Crystal record: CuS2F (C2221)

This crystal was derived from AuO2F (P21) by replacing Au by Cu, then replacing O by S. Relaxed with PBEsol (VASP) in place of PBEsol (GPAW), this cell has proportions that differ by 3%, so its geometry is uncertain.

The geometry is from PBEsol (GPAW, 800 eV cutoff) under symmetry constraints. Values from the machine-learned potential SevenNet-0 follow a separate relaxation.

Computing times, on virtual CPUs of a shared Intel Xeon server
Method | k-points | One run
PBEsol (GPAW) | 5×5×5 | 3.3 min on 2 CPUs
r2SCAN (GPAW) | 5×5×5 | 4.8 min on 4 CPUs
HSE06 (VASP) | 3×3×3 | not given
SevenNet-0 | n/a | under 1 s on 1 CPU
PBEsol+DMFT (w2dynamics) | 8×8×6 | not given
One run is the wall time to compute the 8-atom cell from scratch, at fixed geometry with those k-points, plus any analysis of its bands, orbitals and charges, which differs between methods. DMFT's k-points and times are for primitive cells, which can have fewer atoms, and one run covers its bands and all the iterations of its loop.

The formation energy's elemental references include the S8 molecule.

{"space_group": "C2221 (No. 20)", "abc_angstrom": [6.33, 7.374, 5.224], "angles": [90, 90, 90], "sites": [["S", "8c", 0.1428, 0.3716, 0.4586], ["F", "4a", 0.8871, 0, 0], ["Cu", "4b", 0, 0.181, 0.75]]}

Cu has 2 F at 2.00 and 4 S at 2.26 to 2.54 Å.

Formation energy (eV/atom): PBEsol gives −0.642, SevenNet-0 gives −0.570
Volume per atom (Å³): PBEsol gives 15.24, SevenNet-0 gives 15.43

It has no band gap in PBEsol. Dynamical mean-field theory (PBEsol+DMFT in w2dynamics; U = 9.4 eV and J = 0.98 eV on Cu d; a static U of 12 eV on F p and 3 eV on S p) describes the paramagnet at 600 K. Such results depend on U and J, and some true Mott insulators stay metals. The paramagnet is a Fermi liquid. It has a mass enhancement of 1.0 and no large unscreened d moment.

At 0 K, SevenNet-0 finds it unstable, with imaginary vibration at the zone centre (down to 53i cm⁻¹).